Relaxed structures: MgZnSi2P4

In MgZnSi2P4, one Zn atom in 5 was replaced by Ga, In or Au. All runs used one cell of 40 atoms, in which the atoms and the lattice relaxed.

MgZnSi2P4 (I-4), relaxed in r2SCAN+rVV10:
{"group": "I-4", "cell": {"a": 5.514, "c": 10.406}, "sites": [["Mg", "2a", 0, 0, 0], ["P", "8g", 0.2206, 0.2413, 0.3711], ["Si", "2b", 0, 0, 0.5], ["Si", "2c", 0, 0.5, 0.25], ["Zn", "2d", 0, 0.5, 0.75]]}

Ga substituting for Zn in MgZnSi2P4 (I-4), 1 in 5, relaxed in r2SCAN:
{"group": "I-4", "cell": {"a": 12.371, "c": 10.398}, "sites": [["Ga", "2d", 0, 0.5, 0.75], ["Mg", "2b", 0, 0, 0.5], ["Mg", "8g", 0.0996, 0.702, 0.0013], ["P", "8g", 0.04, 0.8597, 0.8707], ["P", "8g", 0.0413, 0.3402, 0.6277], ["P", "8g", 0.0586, 0.3595, 0.1299], ["P", "8g", 0.0607, 0.8404, 0.3722], ["P", "8g", 0.2401, 0.7402, 0.6291], ["Si", "2a", 0, 0, 0], ["Si", "2c", 0, 0.5, 0.25], ["Si", "8g", 0.1005, 0.1995, 0.7513], ["Si", "8g", 0.1016, 0.6987, 0.4989], ["Zn", "8g", 0.0993, 0.1995, 0.2507]]}

Ga substituting for Zn in MgZnSi2P4 (I-4), 1 in 5, relaxed in PBEsol:
{"group": "I-4", "cell": {"a": 12.358, "c": 10.327}, "sites": [["Ga", "2d", 0, 0.5, 0.75], ["Mg", "2b", 0, 0, 0.5], ["Mg", "8g", 0.0995, 0.7022, 0.0015], ["P", "8g", 0.0406, 0.86, 0.87], ["P", "8g", 0.0415, 0.3404, 0.6275], ["P", "8g", 0.0588, 0.3587, 0.1306], ["P", "8g", 0.0599, 0.8403, 0.3717], ["P", "8g", 0.2399, 0.7411, 0.6299], ["Si", "2a", 0, 0, 0], ["Si", "2c", 0, 0.5, 0.25], ["Si", "8g", 0.1007, 0.1994, 0.7513], ["Si", "8g", 0.1018, 0.6987, 0.4988], ["Zn", "8g", 0.0992, 0.1994, 0.2507]]}

Ga substituting for Zn in MgZnSi2P4 (I-4), 1 in 5, relaxed in r2SCAN+rVV10:
{"group": "I-4", "cell": {"a": 12.334, "c": 10.386}, "sites": [["Ga", "2d", 0, 0.5, 0.75], ["Mg", "2b", 0, 0, 0.5], ["Mg", "8g", 0.0996, 0.7021, 0.0014], ["P", "8g", 0.0402, 0.8597, 0.8705], ["P", "8g", 0.0414, 0.3405, 0.6276], ["P", "8g", 0.0585, 0.3592, 0.1299], ["P", "8g", 0.0606, 0.8404, 0.3723], ["P", "8g", 0.2401, 0.7405, 0.6293], ["Si", "2a", 0, 0, 0], ["Si", "2c", 0, 0.5, 0.25], ["Si", "8g", 0.1006, 0.1996, 0.7513], ["Si", "8g", 0.1016, 0.6986, 0.4989], ["Zn", "8g", 0.0991, 0.1995, 0.2507]]}

In substituting for Zn in MgZnSi2P4 (I-4), 1 in 5, relaxed in r2SCAN:
{"group": "I-4", "cell": {"a": 12.414, "c": 10.436}, "sites": [["In", "2d", 0, 0.5, 0.75], ["Mg", "2b", 0, 0, 0.5], ["Mg", "8g", 0.0999, 0.7036, 0.0047], ["P", "8g", 0.0406, 0.8597, 0.8716], ["P", "8g", 0.0445, 0.3315, 0.62], ["P", "8g", 0.0591, 0.841, 0.3698], ["P", "8g", 0.0594, 0.3605, 0.1294], ["P", "8g", 0.2391, 0.2608, 0.8696], ["Si", "2a", 0, 0, 0], ["Si", "2c", 0, 0.5, 0.25], ["Si", "8g", 0.1001, 0.1972, 0.7521], ["Si", "8g", 0.1019, 0.7011, 0.4969], ["Zn", "8g", 0.1005, 0.2004, 0.2495]]}

In substituting for Zn in MgZnSi2P4 (I-4), 1 in 5, relaxed in PBEsol:
{"group": "I-4", "cell": {"a": 12.376, "c": 10.404}, "sites": [["In", "2d", 0, 0.5, 0.75], ["Mg", "2b", 0, 0, 0.5], ["Mg", "8g", 0.0998, 0.7039, 0.0051], ["P", "8g", 0.0415, 0.86, 0.8711], ["P", "8g", 0.0449, 0.3317, 0.6196], ["P", "8g", 0.0583, 0.8408, 0.3693], ["P", "8g", 0.0597, 0.3598, 0.13], ["P", "8g", 0.2389, 0.7398, 0.6311], ["Si", "2a", 0, 0, 0], ["Si", "2c", 0, 0.5, 0.25], ["Si", "8g", 0.1, 0.1971, 0.7521], ["Si", "8g", 0.1019, 0.7011, 0.4969], ["Zn", "8g", 0.1004, 0.2005, 0.2495]]}

In substituting for Zn in MgZnSi2P4 (I-4), 1 in 5, relaxed in r2SCAN+rVV10:
{"group": "I-4", "cell": {"a": 12.392, "c": 10.399}, "sites": [["In", "2d", 0, 0.5, 0.75], ["Mg", "2b", 0, 0, 0.5], ["Mg", "8g", 0.0999, 0.7036, 0.0048], ["P", "8g", 0.0408, 0.8597, 0.8716], ["P", "8g", 0.0447, 0.3316, 0.6199], ["P", "8g", 0.0588, 0.841, 0.3697], ["P", "8g", 0.0594, 0.3603, 0.1294], ["P", "8g", 0.2392, 0.7393, 0.6305], ["Si", "2a", 0, 0, 0], ["Si", "2c", 0, 0.5, 0.25], ["Si", "8g", 0.1, 0.1971, 0.7521], ["Si", "8g", 0.1019, 0.7011, 0.4969], ["Zn", "8g", 0.1005, 0.2004, 0.2495]]}

Au substituting for Zn in MgZnSi2P4 (I-4), 1 in 5, spin-polarized, relaxed in r2SCAN:
{"group": "I-4", "cell": {"a": 12.432, "c": 10.333}, "sites": [["Au", "2d", 0, 0.5, 0.75], ["Mg", "2b", 0, 0, 0.5], ["Mg", "8g", 0.0983, 0.6979, 0.9951], ["P", "8g", 0.0406, 0.8607, 0.871], ["P", "8g", 0.0412, 0.3336, 0.6332], ["P", "8g", 0.0569, 0.8393, 0.3714], ["P", "8g", 0.0598, 0.3617, 0.1265], ["P", "8g", 0.2401, 0.2566, 0.8725], ["Si", "2a", 0, 0, 0], ["Si", "2c", 0, 0.5, 0.25], ["Si", "8g", 0.1001, 0.7011, 0.5023], ["Si", "8g", 0.1009, 0.1947, 0.7517], ["Zn", "8g", 0.1016, 0.2026, 0.2491]]}

Au substituting for Zn in MgZnSi2P4 (I-4), 1 in 5, spin-polarized, relaxed in PBEsol:
{"group": "I-4", "cell": {"a": 12.391, "c": 10.305}, "sites": [["Au", "2d", 0, 0.5, 0.75], ["Mg", "2b", 0, 0, 0.5], ["Mg", "8g", 0.098, 0.6975, 0.9946], ["P", "8g", 0.0409, 0.3344, 0.6339], ["P", "8g", 0.0417, 0.8609, 0.8704], ["P", "8g", 0.0558, 0.8391, 0.371], ["P", "8g", 0.0601, 0.361, 0.1271], ["P", "8g", 0.2407, 0.2564, 0.8723], ["Si", "2a", 0, 0, 0], ["Si", "2c", 0, 0.5, 0.25], ["Si", "8g", 0.1001, 0.7011, 0.5024], ["Si", "8g", 0.1009, 0.1944, 0.7516], ["Zn", "8g", 0.1019, 0.203, 0.2492]]}

Au substituting for Zn in MgZnSi2P4 (I-4), 1 in 5, spin-polarized, relaxed in r2SCAN+rVV10:
{"group": "I-4", "cell": {"a": 12.407, "c": 10.302}, "sites": [["Au", "2d", 0, 0.5, 0.75], ["Mg", "2b", 0, 0, 0.5], ["Mg", "8g", 0.0982, 0.6977, 0.9948], ["P", "8g", 0.0409, 0.8607, 0.8709], ["P", "8g", 0.0412, 0.3337, 0.6334], ["P", "8g", 0.0566, 0.8393, 0.3714], ["P", "8g", 0.0598, 0.3616, 0.1265], ["P", "8g", 0.2403, 0.2564, 0.8726], ["Si", "2a", 0, 0, 0], ["Si", "2c", 0, 0.5, 0.25], ["Si", "8g", 0.1001, 0.7011, 0.5024], ["Si", "8g", 0.101, 0.1945, 0.7517], ["Zn", "8g", 0.1017, 0.2028, 0.249]]}
